Relaxed structures: WMoSi3C5

In WMoSi3C5, one C atom in 20 (next to 1 Mo and 3 Si) was replaced by B, P or Ge. All runs used one cell of 40 atoms, in which the atoms and the lattice relaxed.

WMoSi3C5 (R3m), relaxed in r2SCAN+SOC:
{"group": "R3m", "cell": {"a": 3.097, "c": 41.03}, "sites": [["C", "3a", 0, 0, 0.1362], ["C", "3a", 0, 0, 0.3937], ["C", "3a", 0, 0, 0.6045], ["C", "3a", 0, 0, 0.8637], ["C", "3a", 0, 0, 0.9992], ["Mo", "3a", 0, 0, 0.5529], ["Si", "3a", 0, 0, 0.3473], ["Si", "3a", 0, 0, 0.8162], ["Si", "3a", 0, 0, 0.9522], ["W", "3a", 0, 0, 0.084]]}

B substituting for C (next to 1 Mo and 3 Si) in WMoSi3C5 (R3m), 1 in 20, relaxed in r2SCAN:
{"group": "R3m", "cell": {"a": 6.231, "c": 40.883}, "sites": [["B", "3a", 0, 0, 0.8986], ["C", "3a", 0, 0, 0.1053], ["C", "3a", 0, 0, 0.364], ["C", "3a", 0, 0, 0.5008], ["C", "3a", 0, 0, 0.6363], ["C", "9b", 0.0002, 0.5001, 0.8955], ["C", "9b", 0.001, 0.5005, 0.1062], ["C", "9b", 0.1668, 0.3335, 0.697], ["C", "9b", 0.1673, 0.3345, 0.8337], ["C", "9b", 0.1717, 0.3434, 0.9693], ["Mo", "3a", 0, 0, 0.949], ["Mo", "9b", 0.1677, 0.3355, 0.2801], ["Si", "3a", 0, 0, 0.1522], ["Si", "3a", 0, 0, 0.5479], ["Si", "3a", 0, 0, 0.6836], ["Si", "9b", 0.0001, 0.5001, 0.1528], ["Si", "9b", 0.1672, 0.3344, 0.017], ["Si", "9b", 0.1693, 0.3387, 0.8811], ["W", "3a", 0, 0, 0.4161], ["W", "9b", 0.0026, 0.5013, 0.4159]]}

B substituting for C (next to 1 Mo and 3 Si) in WMoSi3C5 (R3m), 1 in 20, relaxed in PBEsol:
{"group": "R3m", "cell": {"a": 6.204, "c": 40.874}, "sites": [["B", "3a", 0, 0, 0.601], ["C", "3a", 0, 0, 0.1359], ["C", "3a", 0, 0, 0.3947], ["C", "3a", 0, 0, 0.8638], ["C", "3a", 0, 0, 0.999], ["C", "9b", 0.0002, 0.5001, 0.1362], ["C", "9b", 0.0012, 0.5006, 0.9995], ["C", "9b", 0.0108, 0.5054, 0.864], ["C", "9b", 0.1667, 0.3335, 0.9376], ["C", "9b", 0.1672, 0.3344, 0.7271], ["Mo", "3a", 0, 0, 0.5508], ["Mo", "9b", 0.0023, 0.5011, 0.5535], ["Si", "3a", 0, 0, 0.3479], ["Si", "3a", 0, 0, 0.8165], ["Si", "3a", 0, 0, 0.952], ["Si", "9b", 0.001, 0.5005, 0.8163], ["Si", "9b", 0.0054, 0.5027, 0.9523], ["Si", "9b", 0.1668, 0.3335, 0.6806], ["W", "3a", 0, 0, 0.0841], ["W", "9b", 0.1681, 0.3361, 0.4177]]}

B substituting for C (next to 1 Mo and 3 Si) in WMoSi3C5 (R3m), 1 in 20, relaxed in r2SCAN+SOC:
{"group": "R3m", "cell": {"a": 6.229, "c": 40.893}, "sites": [["B", "3a", 0, 0, 0.3986], ["C", "3a", 0, 0, 0.0008], ["C", "3a", 0, 0, 0.1363], ["C", "3a", 0, 0, 0.6054], ["C", "3a", 0, 0, 0.864], ["C", "9b", 0.0002, 0.5001, 0.3955], ["C", "9b", 0.0011, 0.5005, 0.6062], ["C", "9b", 0.1668, 0.3336, 0.197], ["C", "9b", 0.1673, 0.3345, 0.3337], ["C", "9b", 0.1717, 0.3434, 0.4693], ["Mo", "3a", 0, 0, 0.449], ["Mo", "9b", 0.1678, 0.3356, 0.7801], ["Si", "3a", 0, 0, 0.0479], ["Si", "3a", 0, 0, 0.1836], ["Si", "3a", 0, 0, 0.6522], ["Si", "9b", 0.0001, 0.5001, 0.6528], ["Si", "9b", 0.1672, 0.3344, 0.517], ["Si", "9b", 0.1694, 0.3387, 0.3811], ["W", "3a", 0, 0, 0.9161], ["W", "9b", 0.0028, 0.5014, 0.9159]]}

P substituting for C (next to 1 Mo and 3 Si) in WMoSi3C5 (R3m), 1 in 20, relaxed in r2SCAN:
{"group": "R3m", "cell": {"a": 6.229, "c": 41.551}, "sites": [["C", "3a", 0, 0, 0.0012], ["C", "3a", 0, 0, 0.1369], ["C", "3a", 0, 0, 0.603], ["C", "3a", 0, 0, 0.8649], ["C", "9b", 0.0105, 0.5053, 0.6068], ["C", "9b", 0.1667, 0.3334, 0.7282], ["C", "9b", 0.1671, 0.3342, 0.1976], ["C", "9b", 0.1686, 0.3372, 0.3324], ["C", "9b", 0.1785, 0.3569, 0.4712], ["Mo", "3a", 0, 0, 0.4557], ["Mo", "9b", 0.1682, 0.3364, 0.7802], ["P", "3a", 0, 0, 0.4001], ["Si", "3a", 0, 0, 0.0474], ["Si", "3a", 0, 0, 0.1842], ["Si", "3a", 0, 0, 0.649], ["Si", "9b", 0.0034, 0.5017, 0.6523], ["Si", "9b", 0.1679, 0.3358, 0.518], ["Si", "9b", 0.1815, 0.3631, 0.3782], ["W", "3a", 0, 0, 0.9159], ["W", "9b", 0.0198, 0.5099, 0.9157]]}

P substituting for C (next to 1 Mo and 3 Si) in WMoSi3C5 (R3m), 1 in 20, relaxed in PBEsol:
{"group": "R3m", "cell": {"a": 6.201, "c": 41.523}, "sites": [["C", "3a", 0, 0, 0.0014], ["C", "3a", 0, 0, 0.137], ["C", "3a", 0, 0, 0.6031], ["C", "3a", 0, 0, 0.8649], ["C", "9b", 0.0096, 0.5048, 0.6068], ["C", "9b", 0.1668, 0.3337, 0.7287], ["C", "9b", 0.1669, 0.3338, 0.1977], ["C", "9b", 0.1686, 0.3372, 0.3324], ["C", "9b", 0.1791, 0.3582, 0.4711], ["Mo", "3a", 0, 0, 0.4558], ["Mo", "9b", 0.1687, 0.3374, 0.78], ["P", "3a", 0, 0, 0.4005], ["Si", "3a", 0, 0, 0.0476], ["Si", "3a", 0, 0, 0.184], ["Si", "3a", 0, 0, 0.649], ["Si", "9b", 0.0034, 0.5017, 0.6522], ["Si", "9b", 0.1676, 0.3352, 0.518], ["Si", "9b", 0.1819, 0.3639, 0.3781], ["W", "3a", 0, 0, 0.9155], ["W", "9b", 0.0175, 0.5088, 0.9155]]}

P substituting for C (next to 1 Mo and 3 Si) in WMoSi3C5 (R3m), 1 in 20, relaxed in r2SCAN+SOC:
{"group": "R3m", "cell": {"a": 6.228, "c": 41.55}, "sites": [["C", "3a", 0, 0, 0.001], ["C", "3a", 0, 0, 0.1369], ["C", "3a", 0, 0, 0.6033], ["C", "3a", 0, 0, 0.865], ["C", "9b", 0.0086, 0.5043, 0.6067], ["C", "9b", 0.1667, 0.3334, 0.7281], ["C", "9b", 0.1669, 0.3339, 0.1976], ["C", "9b", 0.1685, 0.337, 0.3324], ["C", "9b", 0.1784, 0.3567, 0.4712], ["Mo", "3a", 0, 0, 0.4557], ["Mo", "9b", 0.1682, 0.3363, 0.7802], ["P", "3a", 0, 0, 0.4001], ["Si", "3a", 0, 0, 0.0473], ["Si", "3a", 0, 0, 0.1841], ["Si", "3a", 0, 0, 0.6492], ["Si", "9b", 0.003, 0.5015, 0.6522], ["Si", "9b", 0.1679, 0.3358, 0.518], ["Si", "9b", 0.1815, 0.3631, 0.3782], ["W", "3a", 0, 0, 0.916], ["W", "9b", 0.0167, 0.5084, 0.9157]]}

Ge substituting for C (next to 1 Mo and 3 Si) in WMoSi3C5 (R3m), 1 in 20, relaxed in r2SCAN:
{"group": "R3m", "cell": {"a": 6.237, "c": 41.699}, "sites": [["C", "3a", 0, 0, 0.1348], ["C", "3a", 0, 0, 0.3976], ["C", "3a", 0, 0, 0.8631], ["C", "3a", 0, 0, 0.9989], ["C", "9b", 0.0006, 0.5003, 0.1358], ["C", "9b", 0.0006, 0.5003, 0.6053], ["C", "9b", 0.0045, 0.5022, 0.0015], ["C", "9b", 0.0291, 0.5146, 0.8619], ["C", "9b", 0.1721, 0.3442, 0.7266], ["Ge", "3a", 0, 0, 0.5967], ["Mo", "3a", 0, 0, 0.5407], ["Mo", "9b", 0.0027, 0.5014, 0.5531], ["Si", "3a", 0, 0, 0.352], ["Si", "3a", 0, 0, 0.816], ["Si", "3a", 0, 0, 0.9529], ["Si", "9b", 0.0033, 0.5016, 0.815], ["Si", "9b", 0.036, 0.518, 0.9561], ["Si", "9b", 0.1686, 0.3371, 0.6813], ["W", "3a", 0, 0, 0.0841], ["W", "9b", 0.1773, 0.3546, 0.4178]]}

Ge substituting for C (next to 1 Mo and 3 Si) in WMoSi3C5 (R3m), 1 in 20, relaxed in PBEsol:
{"group": "R3m", "cell": {"a": 6.195, "c": 41.797}, "sites": [["C", "3a", 0, 0, 0.0012], ["C", "3a", 0, 0, 0.1371], ["C", "3a", 0, 0, 0.6026], ["C", "3a", 0, 0, 0.8652], ["C", "9b", 0.0001, 0.5, 0.8642], ["C", "9b", 0.01, 0.505, 0.6067], ["C", "9b", 0.1672, 0.3344, 0.7283], ["C", "9b", 0.1686, 0.3372, 0.3319], ["C", "9b", 0.1834, 0.3669, 0.4716], ["Ge", "3a", 0, 0, 0.4049], ["Mo", "3a", 0, 0, 0.4606], ["Mo", "9b", 0.1684, 0.3368, 0.7799], ["Si", "3a", 0, 0, 0.047], ["Si", "3a", 0, 0, 0.1837], ["Si", "3a", 0, 0, 0.648], ["Si", "9b", 0.0041, 0.5021, 0.6518], ["Si", "9b", 0.168, 0.3359, 0.5184], ["Si", "9b", 0.1854, 0.3707, 0.3768], ["W", "3a", 0, 0, 0.9153], ["W", "9b", 0.0192, 0.5096, 0.9152]]}

Ge substituting for C (next to 1 Mo and 3 Si) in WMoSi3C5 (R3m), 1 in 20, relaxed in r2SCAN+SOC:
{"group": "R3m", "cell": {"a": 6.236, "c": 41.701}, "sites": [["C", "3a", 0, 0, 0.3631], ["C", "3a", 0, 0, 0.499], ["C", "3a", 0, 0, 0.6348], ["C", "3a", 0, 0, 0.8973], ["C", "9b", 0.0003, 0.5002, 0.6359], ["C", "9b", 0.0007, 0.5003, 0.1053], ["C", "9b", 0.0043, 0.5022, 0.5015], ["C", "9b", 0.029, 0.5145, 0.3619], ["C", "9b", 0.1713, 0.3426, 0.2266], ["Ge", "3a", 0, 0, 0.0967], ["Mo", "3a", 0, 0, 0.0406], ["Mo", "9b", 0.0025, 0.5013, 0.0531], ["Si", "3a", 0, 0, 0.3161], ["Si", "3a", 0, 0, 0.453], ["Si", "3a", 0, 0, 0.8518], ["Si", "9b", 0.0033, 0.5017, 0.315], ["Si", "9b", 0.0359, 0.5179, 0.4561], ["Si", "9b", 0.1684, 0.3369, 0.1814], ["W", "3a", 0, 0, 0.5841], ["W", "9b", 0.1761, 0.3523, 0.9178]]}
